KMgBiH6 (P3m1)

This crystal was derived from KMgYH6 (P3m1; itself made from Eu2MgH6 by substitution) by replacing Y by Bi.

Method
We optimised the atoms and lattice with plane-wave r2SCAN in VASP, keeping the symmetry. We then ran the hybrid HSE06 (VASP) on the result. For comparison we relaxed it with PBEsol (VASP).

Computing times, on virtual CPUs of a shared Intel Xeon server
Method | k-points | One run
r2SCAN (VASP) | 6×6×7 | not given
r2SCAN (GPAW) | 6×6×7 | 2.7 min on 2 CPUs
PBEsol (VASP) | 6×6×7 | not given
rSCAN (VASP) | 6×6×7 | not given
HSE06 (VASP) | 3×3×4 | not given
One run is the wall time to compute the 9-atom cell from scratch, at fixed geometry with those k-points, plus any analysis of its bands, orbitals and charges, which differs between methods.

An atom moved by 0.9 Å as the cell relaxed, so its bonds may not be those that it was built with. Spin-orbit coupling is left out of the properties listed below, though the crystal holds Bi.

Structure
{"space_group": "P3m1 (No. 156)", "abc_angstrom": [6.203, 6.203, 4.344], "angles": [90, 90, 120], "sites": [["H", "3d", 0.3331, 0.1666, 0.8023], ["H", "3d", 0.1973, 0.3947, 0.3125], ["Mg", "1a", 0, 0, 0.8182], ["K", "1c", 0.6667, 0.3333, 0.2672], ["Bi", "1b", 0.3333, 0.6667, 0.5703]]}

Properties
Band gap (eV): r2SCAN gives 2.84, HSE06 gives 3.41, PBEsol gives 2.00
Formation energy (eV/atom): r2SCAN gives 0.092, PBEsol gives 0.113
Volume per atom (Å³): r2SCAN gives 16.08, PBEsol gives 14.70
Harmonic-mean electron mass (m_e): r2SCAN gives 0.771

In r2SCAN the gap is indirect; the valence edge is mainly H s; the conduction edge is mainly Bi p. The machine-learned potential MACE-MPA-0 disagrees on the volume per atom, giving 17.70 Å³.

Stability
At 0 K, the machine-learned potential MACE-MPA-0 finds it unstable, with imaginary vibration at the zone centre (down to 313i cm⁻¹). In r2SCAN it is unstable against its elements.